Relaxed structures: Sb4SSeTe4

One point defect at a time was put into Sb4SSeTe4: Se interstitial; Cu interstitial. The perfect cell has 30 atoms. Its lattice was held, and the atoms relaxed.

Sb4SSeTe4 (P1), relaxed in PBE+D3(BJ) (VASP):
30
Lattice="7.2173 -4.1669 0.0114 -2.3906 4.1669 9.6815 -7.2173 -8.3337 -0.0114" pbc="T T T"
Sb -4.802 -8.338 1.94
Sb -4.802 -4.171 1.94
Sb -1.217 -10.421 1.96
Sb -1.217 -6.254 1.96
Sb 2.415 -4.171 1.951
Sb -1.217 -2.088 1.96
Te -2.425 -8.337 3.713
Te -5.995 -6.253 3.688
Te 1.223 -6.253 3.7
Te -2.425 -4.17 3.713
Te 4.793 -4.17 3.724
Te 1.223 -2.086 3.7
Se -7.216 -4.165 6.114
Se 0.002 -4.165 6.125
Se 0.002 0.002 6.125
S -3.57 -6.245 6.298
S -3.57 -2.078 6.298
S 3.648 -2.078 6.309
Sb -1.238 -6.247 7.594
Sb -4.756 -4.164 7.608
Sb 2.461 -4.164 7.62
Sb -1.238 -2.08 7.594
Sb 2.461 0.003 7.62
Sb -1.238 2.086 7.594
Te -5.992 -6.249 9.54
Te -5.992 -2.082 9.54
Te -2.394 -8.334 9.593
Te -2.394 -4.167 9.593
Te 1.225 -2.082 9.552
Te -2.394 0 9.593

A neutral Se interstitial in Sb4SSeTe4 (P1), 30-atom cell, relaxed in PBE+D3(BJ) (VASP):
31
Lattice="7.2173 -4.1669 0.0114 -2.3906 4.1669 9.6815 -7.2173 -8.3337 -0.0114" pbc="T T T"
Te 0.032 -4.102 0.015
Te 3.701 -6.095 0.194
Sb -1.184 -6.357 1.739
Sb -4.746 -4.257 1.851
Sb -1.168 -10.448 2.037
Sb -4.761 -8.325 2.001
Sb 2.412 -4.134 2.116
Sb -1.104 -2.055 2.134
Te 1.089 -6.344 3.548
Te -2.317 -4.375 3.548
Te -2.365 -8.308 3.699
Te -5.951 -6.248 3.716
Te 4.818 -4.151 3.841
Te 1.28 -2.021 3.87
S -4.704 -1.416 5.977
Se -7.189 -4.268 6.119
Se -2.88 -2.711 6.062
Se 0.053 0.019 6.246
S -3.607 -6.364 6.305
Se 0.014 -4.042 6.256
S 3.64 -2.008 6.388
Sb -1.088 -6.295 7.616
Sb -4.667 -4.367 7.615
Sb 2.525 0.049 7.697
Sb -1.162 2.131 7.654
Sb 2.438 -3.884 7.829
Sb -0.983 -1.976 7.898
Te -5.981 -2.133 9.486
Te -5.979 -6.245 9.609
Te -2.329 -4.296 9.562
Te -9.558 -4.157 9.635

A neutral Cu interstitial in Sb4SSeTe4 (P1), 30-atom cell, relaxed in PBE+D3(BJ) (VASP):
31
Lattice="7.2173 -4.1669 0.0114 -2.3906 4.1669 9.6815 -7.2173 -8.3337 -0.0114" pbc="T T T"
Sb -1.263 -6.32 1.692
Sb -1.192 -10.389 1.923
Sb -4.804 -8.336 2.042
Sb -4.787 -4.158 2.078
Sb 2.397 -4.146 2.076
Sb -1.165 -2.074 2.061
Te -2.377 -8.305 3.679
Te -6.015 -6.246 3.746
Te 1.068 -6.229 3.742
Te -2.298 -4.288 3.74
Te 4.832 -4.099 3.812
Te 1.236 -2.071 3.813
Cu -3.65 -2.184 4.373
Se -7.188 -4.169 6.145
Se 0.019 -4.133 6.219
Se 0.025 -0.002 6.185
S -3.589 -6.22 6.341
S 3.63 -2.057 6.378
S -3.576 -2.093 6.582
Sb -1.281 -6.292 7.546
Sb -1.248 2.092 7.611
Sb -4.806 -4.247 7.722
Sb 2.426 -4.084 7.749
Sb -1.133 -2.05 7.71
Sb 2.458 -0.008 7.715
Te -9.594 -4.181 9.627
Te -2.327 -4.209 9.64
Te -6.069 -2.073 9.609
Te 1.186 2.056 9.65
Te 1.246 -2.042 9.672
Te -2.364 0.052 9.673
